Relaxed structures: InGa2As2Sb

In InGa2As2Sb, every As atom was replaced by N or P. Each began in the structure of InGa2As2Sb, and the atoms and the lattice relaxed within its symmetry.

InGa2As2Sb (Imm2), relaxed in r2SCAN+rVV10 (VASP):
{"group": "Imm2", "cell": {"a": 4.184, "b": 12.66, "c": 5.946}, "sites": [["As", "4d", 0, 0.3233, 0.7386], ["Ga", "4d", 0, 0.1777, 0.01], ["In", "2b", 0, 0.5, 0.9746], ["Sb", "2a", 0, 0, 0.7782]]}

InGa2N2Sb (Imm2), relaxed in PBEsol (VASP):
{"group": "Imm2", "cell": {"a": 3.226, "b": 12.102, "c": 5.191}, "sites": [["Ga", "4d", 0, 0.2088, 0.9536], ["In", "2b", 0, 0.5, 0.1645], ["N", "4d", 0, 0.3036, 0.2493], ["Sb", "2a", 0, 0, 0.1796]]}

InGa2N2Sb (Imm2), relaxed in r2SCAN+rVV10 (VASP):
{"group": "Imm2", "cell": {"a": 3.231, "b": 12.11, "c": 5.192}, "sites": [["Ga", "4d", 0, 0.2087, 0.9539], ["In", "2b", 0, 0.5, 0.1641], ["N", "4d", 0, 0.304, 0.2491], ["Sb", "2a", 0, 0, 0.18]]}

InGa2N2Sb (Imm2), relaxed in PBE (CP2K):
{"group": "Imm2", "cell": {"a": 3.28, "b": 12.364, "c": 5.277}, "sites": [["Ga", "4d", 0, 0.2092, 0.9544], ["In", "2b", 0, 0.5, 0.163], ["N", "4d", 0, 0.3027, 0.2508], ["Sb", "2a", 0, 0, 0.1767]]}

InGa2P2Sb (Imm2), relaxed in r2SCAN+rVV10 (VASP):
{"group": "Imm2", "cell": {"a": 4.064, "b": 12.365, "c": 5.799}, "sites": [["Ga", "4d", 0, 0.1819, 0.9848], ["In", "2b", 0, 0.5, 0.0383], ["P", "4d", 0, 0.3218, 0.2612], ["Sb", "2a", 0, 0, 0.2198]]}

InGa2P2Sb (Imm2), held on the lattice of InGa2As2Sb, relaxed in r2SCAN+rVV10 (VASP):
{"group": "Imm2", "cell": {"a": 4.188, "b": 12.662, "c": 5.942}, "sites": [["Ga", "4d", 0, 0.182, 0.9859], ["In", "2b", 0, 0.5, 0.0352], ["P", "4d", 0, 0.3223, 0.2606], ["Sb", "2a", 0, 0, 0.2218]]}

InGa2P2Sb (Imm2), held on the lattice of InGa2As2Sb, relaxed in PBE (CP2K):
{"group": "Imm2", "cell": {"a": 4.276, "b": 12.902, "c": 6.057}, "sites": [["Ga", "4d", 0, 0.1829, 0.986], ["In", "2b", 0, 0.5, 0.0344], ["P", "4d", 0, 0.3228, 0.2604], ["Sb", "2a", 0, 0, 0.2228]]}
